In2Ga3PAs4 (Imm2)

The starting structure is that of GaAs (F-43m), with 1/5 of the As replaced by P and 2/5 of the Ga replaced by In in one ordered arrangement.

We optimised the atoms and lattice with plane-wave HSE06 in our DFT code, keeping the symmetry. We then ran r2SCAN+rVV10+SOC (our DFT code) on the result. For comparison we relaxed it with r2SCAN (our DFT code).

Computing times, on virtual CPUs of a shared Intel Xeon server
Method | k-points | One run
HSE06 (our DFT code) | 6×6×6 | 2.5 min on 8 CPUs
r2SCAN (our DFT code) | 6×6×6 | 2.3 min on 2 CPUs
r2SCAN+rVV10+SOC (our DFT code) | 6×6×6 | 2.9 min on 4 CPUs
HSEsol (our DFT code) | 4×4×4 | 3.5 min on 2 CPUs
One run is the wall time to compute the 10-atom cell from scratch, at fixed geometry with those k-points, plus any analysis of its bands, orbitals and charges, which differs between methods. Semilocal runs correct the energies, forces and stresses of HSEsol (our DFT code) for a coarse k-mesh, and a single run's time leaves them out.

The formation energy's elemental references include orthorhombic P.

Method | Band gap (eV) | Formation energy (eV/atom) | Volume per atom (Å³) | Harmonic-mean electron mass (m_e)
HSE06 | 0.94 | −0.406 | 24.49 | n/a
r2SCAN | 0.62 | −0.416 | 24.39 | 0.044
r2SCAN+rVV10+SOC | 0.51 | n/a | n/a | n/a

In HSE06 the gap is direct. Local-orbital LDA in the program SIESTA disagrees on the band gap, giving 0.02 eV. PBEsol in our DFT code disagrees on the band gap, giving 0.14 eV.

At 0 K, PBEsol in our DFT code finds no imaginary vibration at the zone centre.

{"space_group": "Imm2 (No. 44)", "abc_angstrom": [4.096, 20.526, 5.827], "angles": [90, 90, 90], "sites": [["P", "2b", 0, 0.5, 0.2652], ["Ga", "2a", 0, 0, 0.9864], ["Ga", "4d", 0, 0.2008, 0.0043], ["As", "4d", 0, 0.0988, 0.2264], ["As", "4d", 0, 0.2953, 0.2649], ["In", "4d", 0, 0.4003, 0.0037]]}

In has 3 As at 2.61 to 2.64 and 1 P at 2.55 Å.